Relaxed structures: WTiO4

Films of WTiO4 were cut with (010) or (100) faces. Each has the bulk's composition, and bare surfaces. Indices refer to the conventional cell of the ordered crystal (Cmmm). On the tetragonal axes of the simpler crystal in which Ti and W aren't told apart, (010) is of the type {110} and (100) is of the type {110}. The in-plane lattice was held at the bulk's, and all atoms relaxed.

The (100) surface of WTiO4 (Cmmm), 13.3 Å film, relaxed in PBEsol:
24
Lattice="2.8342 0 0 0 6.8515 0 0 0 25.6622" pbc="T T F"
O 0 3.426 6.405
Ti 1.417 3.426 7.506
O 1.417 1.308 7.565
O 1.417 5.544 7.565
W 0 0 8.087
O 0 3.426 9.03
O 0 0 9.901
W 0 3.426 10.941
O 1.417 1.985 11.116
O 1.417 4.867 11.116
Ti 1.417 0 11.385
O 0 0 12.703
O 0 3.426 12.959
Ti 1.417 3.426 14.278
O 1.417 1.441 14.546
O 1.417 5.411 14.546
W 0 0 14.721
O 0 3.426 15.761
O 0 0 16.632
W 0 3.426 17.575
O 1.417 2.118 18.098
O 1.417 4.733 18.098
Ti 1.417 0 18.156
O 0 0 19.257
